SnSi2Ge3 (Cm)

SnSi2Ge3 was modelled from SnSi2Ge3 (Imm2; itself made from SiGe by substitution) by rearranging the Si and Sn atoms into a pattern of space group Cm.

PBEsol: plane-wave DFT (Quantum ESPRESSO), gave the structure
HSE06@PBE: hybrid DFT (GPAW), at the PBEsol geometry
PET-OMAD-S: machine-learned potential, relaxed for itself

Computing times, on virtual CPUs of a shared server
Method | k-points | One run
PBEsol (Quantum ESPRESSO) | 5×5×4 | 3.9 min on 16 CPUs
LAK (VASP) | 5×5×4 | not given
HSE06@PBE (GPAW) | 3×3×2 | not given
PET-OMAD-S | n/a | under 1 s on 1 CPU
One run is the wall time to compute the 12-atom cell from scratch, at fixed geometry with those k-points, plus any analysis of its bands, orbitals and charges, which differs between methods.

The crystal is monoclinic (Cm). Its primitive cell in POSCAR format:
SnSi2Ge3
1.0
2.023 -6.0718 2.8614
-2.025 -6.0712 -2.8614
4.0568 -0.0007 -5.7292
Si Sn Ge
4 2 6
Direct
0.8311 0.831 0.0012
0.3301 0.3321 0.4987
0.6684 0.6667 0.4998
0.9954 0.9937 0.4998
0.1619 0.1637 0.9993
0.4985 0.5002 0.9993
0.7069 0.9552 0.6299
0.1902 0.472 0.1361
0.5651 0.788 0.1394
0.0323 0.294 0.6038
0.8741 0.097 0.1394
0.3682 0.6298 0.6038

Si has 4 Ge at 2.36 to 2.49 Å; Sn has 4 Ge at 2.58 to 2.62 Å.

Property | Method and value
Band gap (eV) | PBEsol gives 0.09, HSE06@PBE gives 0.64
Formation energy (eV/atom) | PBEsol gives 0.057, PET-OMAD-S gives 0.053
Volume per atom (Å³) | PBEsol gives 23.48, PET-OMAD-S gives 23.43
Bulk modulus (GPa) | PET-OMAD-S gives 65

The PBEsol gap is so narrow that the bands may be crossed or inverted.

At 0 K, PET-OMAD-S finds no imaginary vibration at the zone centre. In PBEsol another ordering, of space group Cc, lies 19 meV/atom lower.